Relaxed structures: SrCu2O3

In SrCu2O3, one Sr atom in 6 was replaced by Rb or Bi. All runs used one cell of 36 atoms, in which the atoms and the lattice relaxed.

Rb substituting for Sr in SrCu2O3 (Cmmm), 1 in 6, relaxed in r2SCAN:
{"group": "C2/m", "cell": {"a": 11.72, "b": 11.456, "c": 8.234, "beta": 118.3}, "sites": [["Cu", "8j", 0.0799, 0.1639, 0.7413], ["Cu", "8j", 0.0847, 0.3368, 0.2541], ["Cu", "8j", 0.2479, 0.3359, 0.7409], ["O", "4i", 0.0781, 0.5, 0.236], ["O", "4i", 0.0834, 0, 0.7287], ["O", "4i", 0.235, 0.5, 0.7251], ["O", "8j", 0.0839, 0.3284, 0.7488], ["O", "8j", 0.0919, 0.1753, 0.2765], ["O", "8j", 0.2494, 0.3283, 0.2459], ["Rb", "2a", 0, 0, 0], ["Sr", "2d", 0, 0.5, 0.5], ["Sr", "4i", 0.1669, 0, 0.499], ["Sr", "4i", 0.1692, 0.5, 0.9998]]}

Rb substituting for Sr in SrCu2O3 (Cmmm), 1 in 6, relaxed in PBEsol:
{"group": "C2/m", "cell": {"a": 11.681, "b": 11.413, "c": 8.193, "beta": 118.32}, "sites": [["Cu", "8j", 0.0797, 0.1636, 0.7413], ["Cu", "8j", 0.0853, 0.3371, 0.2558], ["Cu", "8j", 0.2481, 0.3362, 0.7409], ["O", "4i", 0.0776, 0.5, 0.2347], ["O", "4i", 0.0847, 0, 0.7283], ["O", "4i", 0.2337, 0.5, 0.7255], ["O", "8j", 0.0839, 0.3282, 0.7486], ["O", "8j", 0.0919, 0.1752, 0.2765], ["O", "8j", 0.2497, 0.3282, 0.2465], ["Rb", "2a", 0, 0, 0], ["Sr", "2d", 0, 0.5, 0.5], ["Sr", "4i", 0.1668, 0, 0.4987], ["Sr", "4i", 0.1687, 0.5, 0.9999]]}

Rb substituting for Sr in SrCu2O3 (Cmmm), 1 in 6, relaxed in HSE06:
{"group": "C2/m", "cell": {"a": 11.784, "b": 11.425, "c": 8.299, "beta": 118.29}, "sites": [["Cu", "8j", 0.08, 0.1643, 0.741], ["Cu", "8j", 0.0844, 0.3369, 0.2534], ["Cu", "8j", 0.2476, 0.3357, 0.7392], ["O", "4i", 0.0768, 0.5, 0.2318], ["O", "4i", 0.0824, 0, 0.7281], ["O", "4i", 0.2347, 0.5, 0.7199], ["O", "8j", 0.0851, 0.3292, 0.7484], ["O", "8j", 0.0919, 0.1754, 0.2777], ["O", "8j", 0.2495, 0.1713, 0.7545], ["Rb", "2a", 0, 0, 0], ["Sr", "2d", 0, 0.5, 0.5], ["Sr", "4i", 0.1663, 0, 0.4995], ["Sr", "4i", 0.168, 0.5, 0]]}

Bi substituting for Sr in SrCu2O3 (Cmmm), 1 in 6, relaxed in r2SCAN:
{"group": "C2/m", "cell": {"a": 11.844, "b": 11.477, "c": 7.985, "beta": 119.62}, "sites": [["Bi", "2a", 0, 0, 0], ["Cu", "8j", 0.0823, 0.3343, 0.2471], ["Cu", "8j", 0.0852, 0.1662, 0.7538], ["Cu", "8j", 0.2491, 0.1662, 0.2454], ["O", "4i", 0.0822, 0, 0.7603], ["O", "4i", 0.085, 0.5, 0.2547], ["O", "4i", 0.2408, 0, 0.2371], ["O", "8j", 0.0793, 0.1674, 0.238], ["O", "8j", 0.083, 0.3311, 0.7507], ["O", "8j", 0.2497, 0.169, 0.7472], ["Sr", "2d", 0, 0.5, 0.5], ["Sr", "4i", 0.1657, 0.5, 0.0007], ["Sr", "4i", 0.1671, 0, 0.4993]]}

Bi substituting for Sr in SrCu2O3 (Cmmm), 1 in 6, relaxed in PBEsol:
{"group": "C2/m", "cell": {"a": 11.798, "b": 11.429, "c": 7.948, "beta": 119.64}, "sites": [["Bi", "2a", 0, 0, 0], ["Cu", "8j", 0.082, 0.3346, 0.2463], ["Cu", "8j", 0.0852, 0.166, 0.7535], ["Cu", "8j", 0.2493, 0.166, 0.2457], ["O", "4i", 0.0816, 0, 0.7598], ["O", "4i", 0.0849, 0.5, 0.2545], ["O", "4i", 0.241, 0, 0.2383], ["O", "8j", 0.0798, 0.1675, 0.2392], ["O", "8j", 0.083, 0.3312, 0.7507], ["O", "8j", 0.2499, 0.1688, 0.7476], ["Sr", "2d", 0, 0.5, 0.5], ["Sr", "4i", 0.1659, 0.5, 0.0007], ["Sr", "4i", 0.1672, 0, 0.4991]]}

Bi substituting for Sr in SrCu2O3 (Cmmm), 1 in 6, relaxed in HSE06:
{"group": "C2/m", "cell": {"a": 11.922, "b": 11.441, "c": 8.025, "beta": 119.66}, "sites": [["Bi", "2a", 0, 0, 0], ["Cu", "8j", 0.0825, 0.3342, 0.248], ["Cu", "8j", 0.0857, 0.1664, 0.7548], ["Cu", "8j", 0.2487, 0.1664, 0.2438], ["O", "4i", 0.0822, 0, 0.7618], ["O", "4i", 0.0856, 0.5, 0.2566], ["O", "4i", 0.2392, 0, 0.2336], ["O", "8j", 0.0787, 0.1667, 0.236], ["O", "8j", 0.0827, 0.3317, 0.7509], ["O", "8j", 0.25, 0.1684, 0.7468], ["Sr", "2d", 0, 0.5, 0.5], ["Sr", "4i", 0.166, 0.5, 0.0011], ["Sr", "4i", 0.167, 0, 0.4984]]}
